Computed properties of InAlTe2 (R3m)

InAlTe2 was built from InAlTe2 (I4/mcm; itself a constructed crystal) by relaxing it anew from a structure of space group R3m.

The geometry is from r2SCAN (VASP, 450 eV cutoff) under symmetry constraints. Single-point runs followed with RPA@r2SCAN (VASP). Values from PBEsol (VASP) and the machine-learned potential PET-OMAD-S follow a separate relaxation.

Computing times, on virtual CPUs of a shared Intel Xeon server
Method | k-points | One run
r2SCAN (VASP) | 10×10×10 | not given
r2SCAN (GPAW) | 10×10×10 | 5.5 min on 8 CPUs
PBEsol (VASP) | 10×10×10 | not given
TASK (VASP) | 10×10×10 | not given
TPSS (VASP) | 10×10×10 | not given
HSE06 (VASP) | 10×10×10 | not given
RPA@r2SCAN (VASP) | n/a | not given
PET-OMAD-S | n/a | under 1 s on 1 CPU
One run is the wall time to compute the 4-atom cell from scratch, at fixed geometry with those k-points, plus any analysis of its bands, orbitals and charges, which differs between methods. HSE06 (VASP) takes its exact exchange from every second k-point along each axis. The RPA's time for a cell covers about twenty starts of its program, on the primitive cell and several k-meshes, which count as one run.

The RPA's numerical error is about 5 meV per atom in a crystal with a clear gap and 15 in one without, or at times three times that, so it doesn't resolve smaller differences. The Fermi velocity is from interpolated bands, which at times puts it 10 to 20% too low. The density of states is a broadened average over interpolated bands, and can be 20% or more from the value at the Fermi level itself.

Formation energy (eV/atom): r2SCAN gives −0.358, PBEsol gives −0.294, RPA@r2SCAN gives −0.427, PET-OMAD-S gives −0.298
Volume per atom (Å³): r2SCAN gives 28.70, PBEsol gives 27.31, PET-OMAD-S gives 27.27
Bulk modulus (GPa): PET-OMAD-S gives 40
Density of states at E_F (states/eV per atom): r2SCAN gives 0.18, PBEsol gives 0.25
Mean Fermi velocity (10⁵ m/s): r2SCAN gives 5.7, PBEsol gives 6.2

It has no band gap in r2SCAN. It has none in HSE06 either.

At 0 K, PET-OMAD-S finds no imaginary vibration in a supercell of 16 atoms. In r2SCAN another structure, of space group I4/mcm, lies 107 meV/atom lower. In RPA@r2SCAN (VASP), at the r2SCAN geometry, another structure, of space group I4/mcm, lies 104 meV/atom lower.

The crystal is trigonal (R3m). Its primitive cell in extended XYZ format, in Å:
4
Lattice="4.1066 0 0 -2.0533 -3.5564 0 0 2.371 -7.8607" pbc="T T T"
Al 0 0 -3.931
In 0 0 -0.008
Te 2.053 1.185 -5.442
Te 2.053 -1.185 -2.337